Relaxed structures: GaAl2PAs2

In GaAl2PAs2, one P atom in 6 was replaced by Se or Te. All runs used one cell of 36 atoms, in which the atoms and the lattice relaxed.

Se substituting for P in GaAl2PAs2 (Cm), 1 in 6, relaxed in r2SCAN:
36
Lattice="4.2149 -5.9623 5.081 4.2149 5.9623 5.081 -4.7572 0 10.1126" pbc="T T T"
Se 1.21 0 2.12
Ga 4.243 -1.987 5.14
Ga -2.346 0 5.121
Ga 4.243 1.987 5.14
As 1.816 -1.983 5.503
As 1.816 1.983 5.503
Al 1.158 0 6.779
P 5.428 -1.975 7.193
P -1.175 0 7.175
P 5.428 1.975 7.193
Al -1.728 -1.983 8.372
Al 4.838 0 8.398
Al -1.728 1.983 8.372
Al 4.826 -3.861 8.476
Al 4.826 3.861 8.476
As 2.431 -3.98 8.877
As 2.435 0 8.873
As 2.431 3.98 8.877
Ga 1.875 -1.984 10.195
Ga 1.875 1.984 10.195
As -0.567 -1.997 10.534
As -0.567 1.997 10.534
As 5.984 0 10.572
Al -1.077 0 11.812
Al 5.374 -1.995 11.854
Al 5.374 1.995 11.854
P 3.04 -1.988 12.26
P 3.04 1.988 12.26
Al 2.491 0 13.464
As 0.074 -3.951 13.914
As 0.074 3.951 13.914
As 0.081 0 13.951
As 3.653 0 15.624
Al 3.008 -1.984 16.896
Al 3.008 1.984 16.896
Ga 3.59 0 20.148

Se substituting for P in GaAl2PAs2 (Cm), 1 in 6, relaxed in PBEsol:
36
Lattice="4.2035 -5.9579 5.0724 4.2035 5.9579 5.0724 -4.7645 0 10.1122" pbc="T T T"
Se 1.2 0 2.112
Ga 4.232 -1.986 5.132
Ga -2.348 0 5.122
Ga 4.232 1.986 5.132
As 1.811 -1.979 5.498
As 1.811 1.979 5.498
Al 1.146 0 6.776
P 5.411 -1.971 7.18
P -1.184 0 7.174
P 5.411 1.971 7.18
Al -1.734 -1.983 8.366
Al 4.821 0 8.383
Al -1.734 1.983 8.366
Al 4.809 -3.859 8.459
Al 4.809 3.859 8.459
As 2.414 -3.978 8.872
As 2.421 0 8.87
As 2.414 3.978 8.872
Ga 1.86 -1.983 10.184
Ga 1.86 1.983 10.184
As -0.576 -1.998 10.528
As -0.576 1.998 10.528
As 5.966 0 10.558
Al 5.351 -1.995 11.839
Al -1.096 0 11.804
Al 5.351 1.995 11.839
P 3.018 -1.986 12.247
P 3.018 1.986 12.247
Al 2.471 0 13.449
As 0.057 -3.946 13.909
As 0.062 0 13.947
As 0.057 3.946 13.909
As 3.632 0 15.61
Al 2.981 -1.982 16.883
Al 2.981 1.982 16.883
Ga 3.567 0 20.138

Se substituting for P in GaAl2PAs2 (Cm), 1 in 6, relaxed in r2SCAN+D3(BJ)-ATM:
36
Lattice="4.1986 -5.9406 5.063 4.1986 5.9406 5.063 -4.7414 0 10.079" pbc="T T T"
Se 1.204 0 2.112
Ga 4.226 -1.98 5.122
Ga -2.339 0 5.104
Ga 4.226 1.98 5.122
As 1.809 -1.975 5.483
As 1.809 1.975 5.483
Al 1.152 0 6.756
P 5.407 -1.968 7.167
P -1.172 0 7.151
P 5.407 1.968 7.167
Al -1.722 -1.976 8.343
Al -1.722 1.976 8.343
Al 4.807 -3.849 8.446
Al 4.819 0 8.369
Al 4.807 3.849 8.446
As 2.42 -3.965 8.846
As 2.425 0 8.843
As 2.42 3.965 8.846
Ga 1.866 -1.977 10.16
Ga 1.866 1.977 10.16
As -0.566 -1.99 10.498
As 5.961 0 10.536
As -0.566 1.99 10.498
Al 5.352 -1.988 11.813
Al -1.076 0 11.772
Al 5.352 1.988 11.813
P 3.026 -1.981 12.218
P 3.026 1.981 12.218
Al 2.48 0 13.417
As 0.072 -3.936 13.867
As 0.077 0 13.904
As 0.072 3.936 13.867
As 3.637 0 15.57
Al 2.995 -1.976 16.839
Al 2.995 1.976 16.839
Ga 3.575 0 20.08

Te substituting for P in GaAl2PAs2 (Cm), 1 in 6, relaxed in r2SCAN:
36
Lattice="4.2318 -5.9773 5.1061 4.2318 5.9773 5.1061 -4.7882 0 10.1725" pbc="T T T"
Te 1.208 0 2.118
Ga 4.253 -2.001 5.162
Ga -2.354 0 5.167
Ga 4.253 2.001 5.162
As 1.825 -2.002 5.563
As 1.825 2.002 5.563
Al 1.153 0 6.818
P 5.452 -1.957 7.22
P -1.182 0 7.221
P 5.452 1.957 7.22
Al -1.746 -1.987 8.411
Al 4.834 0 8.428
Al -1.746 1.987 8.411
Al 4.813 -3.767 8.59
Al 4.813 3.767 8.59
As 2.422 -3.984 8.945
As 2.429 0 8.918
As 2.422 3.984 8.945
Ga 1.872 -1.989 10.255
Ga 1.872 1.989 10.255
As -0.565 -2.012 10.569
As 5.977 0 10.609
As -0.565 2.012 10.569
Al 5.396 -1.989 11.936
Al -0.959 0 11.855
Al 5.396 1.989 11.936
P 3.049 -1.991 12.326
P 3.049 1.991 12.326
Al 2.513 0 13.548
As 0.057 -3.948 13.959
As 0.1 0 14.047
As 0.057 3.948 13.959
As 3.671 0 15.714
Al 3.009 -1.997 16.972
Al 3.009 1.997 16.972
Ga 3.54 0 20.164

Te substituting for P in GaAl2PAs2 (Cm), 1 in 6, relaxed in PBEsol:
36
Lattice="4.2197 -5.9798 5.0935 4.2197 5.9798 5.0935 -4.7903 0 10.1605" pbc="T T T"
Te 1.197 0 2.113
Ga 4.246 -2 5.148
Ga 4.246 2 5.148
Ga -2.353 0 5.161
As 1.824 -2.001 5.555
As 1.824 2.001 5.555
Al 1.14 0 6.805
P 5.435 -1.956 7.202
P -1.191 0 7.21
P 5.435 1.956 7.202
Al -1.75 -1.99 8.393
Al 4.817 0 8.407
Al -1.75 1.99 8.393
Al 4.796 -3.764 8.57
Al 4.796 3.764 8.57
As 2.404 -3.987 8.932
As 2.412 0 8.906
As 2.404 3.987 8.932
Ga 1.861 -1.99 10.234
Ga 1.861 1.99 10.234
As -0.572 -2.015 10.551
As 5.957 0 10.588
As -0.572 2.015 10.551
Al -0.971 0 11.836
Al 5.37 -1.991 11.906
Al 5.37 1.991 11.906
P 3.027 -1.991 12.301
P 3.027 1.991 12.301
Al 2.496 0 13.519
As 0.048 -3.946 13.943
As 0.048 3.946 13.943
As 0.086 0 14.03
As 3.654 0 15.686
Al 2.987 -1.998 16.944
Al 2.987 1.998 16.944
Ga 3.514 0 20.122

Te substituting for P in GaAl2PAs2 (Cm), 1 in 6, relaxed in r2SCAN+D3(BJ)-ATM:
36
Lattice="4.2152 -5.96 5.0851 4.2152 5.96 5.0851 -4.7689 0 10.1302" pbc="T T T"
Te 1.201 0 2.11
Ga 4.238 -1.994 5.14
Ga -2.344 0 5.145
Ga 4.238 1.994 5.14
As 1.82 -1.996 5.541
As 1.82 1.996 5.541
Al 1.148 0 6.79
P 5.43 -1.952 7.19
P -1.178 0 7.191
P 5.43 1.952 7.19
Al -1.738 -1.983 8.376
Al 4.816 0 8.393
Al -1.738 1.983 8.376
Al 4.795 -3.755 8.554
Al 4.795 3.755 8.554
As 2.411 -3.973 8.908
As 2.419 0 8.882
As 2.411 3.973 8.908
Ga 1.866 -1.983 10.211
Ga 1.866 1.983 10.211
As -0.562 -2.006 10.525
As -0.562 2.006 10.525
As 5.954 0 10.567
Al -0.955 0 11.805
Al 5.374 -1.984 11.885
Al 5.374 1.984 11.885
P 3.036 -1.985 12.275
P 3.036 1.985 12.275
Al 2.504 0 13.492
As 0.058 -3.936 13.903
As 0.058 3.936 13.903
As 0.1 0 13.989
As 3.658 0 15.65
Al 2.998 -1.992 16.902
Al 2.998 1.992 16.902
Ga 3.528 0 20.081
